Relaxed structures: ZrTiSi2

One point defect at a time was put into ZrTiSi2: Zr vacancy; Zr interstitial. The perfect cell has 32 atoms. Its lattice was held, and the atoms relaxed.

A neutral Zr vacancy in ZrTiSi2 (Pmn21), 32-atom cell, relaxed in PBE (VASP):
31
Lattice="0 6.7712 5.183 0 -6.7712 5.183 7.4555 0 -5.183" pbc="T T T"
Zr 1.867 -0.516 -0.655
Zr 5.591 -0.506 -0.651
Si 3.706 1.52 -0.719
Ti 3.729 -2.894 0.636
Ti 3.726 3.877 0.636
Si 5.604 2.089 0.719
Si 5.653 -4.77 0.786
Si 1.803 2.001 0.786
Si 5.594 -1.511 1.857
Si 1.812 -1.433 1.875
Zr 3.744 0.509 1.941
Si 5.643 5.339 1.875
Ti 1.846 -3.889 3.245
Ti 5.609 2.883 3.245
Ti 5.592 -3.863 3.261
Si 0 -2.069 3.329
Si 3.71 -2.082 3.295
Ti 1.864 2.908 3.261
Si 3.745 4.689 3.295
Si 0 1.484 4.373
Si 0 -5.293 4.481
Zr 1.865 -0.506 4.532
Zr 5.588 -0.516 4.528
Si 3.749 1.52 4.464
Ti 0 -2.874 5.821
Ti 0 3.868 5.825
Si 1.852 2.089 5.902
Si 1.861 -1.511 7.04
Zr 0 0.527 7.116
Zr 3.712 0.509 7.124
Si 0 -2.087 8.503

A neutral Zr interstitial in ZrTiSi2 (Pmn21), 32-atom cell, relaxed in PBE (VASP):
33
Lattice="0 6.7712 5.183 0 -6.7712 5.183 7.4555 0 -5.183" pbc="T T T"
Zr 5.719 -0.361 -0.644
Si 3.743 1.481 -0.618
Zr 2.02 -0.597 -0.519
Ti 4.719 -2.69 0.05
Ti 3.787 3.883 0.742
Si 5.714 -4.803 0.795
Si 5.642 2.062 0.814
Si 1.956 2.083 0.892
Ti 3.331 -3.197 1.336
Si 5.71 5.287 1.865
Si 5.674 -1.451 1.98
Si 1.822 -1.43 2.043
Zr 0.081 0.518 2.046
Zr 3.79 0.481 2.043
Si 3.816 4.762 3.143
Ti 5.765 2.812 3.235
Zr 5.645 -3.86 3.319
Ti 1.878 -3.88 3.425
Ti 1.98 2.925 3.406
Si 0.026 -2.081 3.47
Si 3.748 -2.002 3.554
Si 0.081 1.527 4.539
Si 0.139 -5.345 4.57
Zr 1.895 -0.48 4.642
Zr 5.681 -0.499 4.597
Si 3.823 1.565 4.565
Ti 0.112 -2.914 5.956
Si 1.793 1.897 6.035
Ti 0.086 3.858 5.963
Si 1.895 -1.494 7.119
Zr 0.036 0.482 7.247
Zr 3.78 0.48 7.2
Si 0.127 -2.059 8.632
